Relaxed structures: LiCuAl10O16

In LiCuAl10O16, one Al atom in 10 (site 4 of 5) was replaced by Zn or Ge. All runs used one cell of 28 atoms, in which the atoms and the lattice relaxed.

Zn substituting for Al (site 4 of 5) in LiCuAl10O16 (P2/m), 1 in 10, spin-polarized, relaxed in PBEsol:
28
Lattice="0.037 -5.6631 0.0026 -5.6829 0.0371 -0.0034 -0.0048 0.0035 -7.9842" pbc="T T T"
O -1.372 -4.416 -7.907
O -4.164 -4.272 -7.941
Al -0.015 -1.404 -7.003
O -2.827 -5.481 -6.144
O -5.652 -2.918 -6.106
Al -4.226 -4.181 -5.974
Al -1.393 -4.214 -5.989
O -2.803 -2.976 -6.04
O -5.649 -5.554 -5.918
Zn -2.847 -1.367 -4.925
O -4.284 -4.297 -4.093
O -1.343 -4.333 -4.1
Li 0.012 -2.803 -4.002
Al -0.004 -0.02 -3.979
O -4.396 -1.298 -3.815
O -1.285 -1.339 -3.824
Al -2.809 -4.277 -3.083
O -2.842 -2.737 -2.048
Al -1.401 -1.459 -2.028
Al -4.288 -1.425 -2.016
O -0.009 -0.051 -2.038
O 0 -2.722 -1.858
O -2.835 -0.062 -1.919
Al -5.641 -4.222 -0.976
O -1.501 -1.354 -0.087
O -4.273 -1.214 -0.112
Al -2.807 -5.638 -0.003
Cu -2.828 -2.825 -0.017
